Crystal record: MgAcSiBr (R-3m)

This crystal was built from MgAcGeBr (R-3m) by replacing Ge by Si.

How was it computed?
Our DFT code relaxed the cell in r2SCAN+D3(BJ), with our DFT code's soft PAW datasets, plane waves to 590 eV, Gaussian smearing of 0.02 eV. A copy was also relaxed with the hybrid HSE06+D3(BJ) (our DFT code) and rVV10 (our DFT code).

Computing times, on virtual CPUs of a shared Intel Xeon server
Method | k-points | One run
r2SCAN+D3(BJ) (our DFT code) | 6×6×6 | 3.7 min on 1 CPU
rVV10 (our DFT code) | 6×6×6 | 2.8 min on 1 CPU
RS-DDH (VASP) | 3×3×3 | not given
HSE06+D3(BJ) (our DFT code) | 4×4×4 | 3.1 min on 6 CPUs
One run is the wall time to compute the 8-atom cell from scratch, at fixed geometry with those k-points, plus any analysis of its bands, orbitals and charges, which differs between methods. One run of RS-DDH (VASP) leaves out the run for its permittivity. Semilocal runs correct the energies, forces and stresses of HSE06+D3(BJ) (our DFT code) for a coarse k-mesh, and a single run's time leaves them out.

Spin-orbit coupling is left out of the properties listed below, though the crystal holds Ac. The formation energy's elemental references include the Br2 molecule. HSE06+D3(BJ) (our DFT code): In tests on layered crystals, this functional made a layer's own lattice about 1% too small, and put the layers about 3% too close. The HSE06+D3(BJ) k-mesh is coarse, which can put its gap about 0.05 eV off.

Where are the atoms?
The crystal is trigonal (R-3m). Its primitive cell in extended XYZ format, in Å:
8
Lattice="4.5332 0 0 2.2666 -3.9258 0 -2.2666 1.3086 -13.6968" pbc="T T T"
Mg 0 0 -12.778
Mg 4.533 -2.617 -0.919
Si 2.267 -1.309 -1.827
Si 2.267 -1.309 -11.87
Br 0 0 -8.306
Br 4.533 -2.617 -5.39
Ac 0 0 -3.53
Ac 4.533 -2.617 -10.166

What is known of its stability?
At 0 K, r2SCAN+D3(BJ) finds no imaginary vibration at the zone centre.

What does the calculation predict?
Band gap (eV): r2SCAN+D3(BJ) gives 1.10, HSE06+D3(BJ) gives 1.30, rVV10 gives 0.83
Formation energy (eV/atom): r2SCAN+D3(BJ) gives −1.199, rVV10 gives −1.050
Volume per atom (Å³): r2SCAN+D3(BJ) gives 30.47, HSE06+D3(BJ) gives 29.14, rVV10 gives 30.68
Bulk modulus (GPa): rVV10 gives 32

In r2SCAN+D3(BJ) the gap is indirect; the valence edge is mainly Si p and Ac d; the conduction edge is mainly Ac d.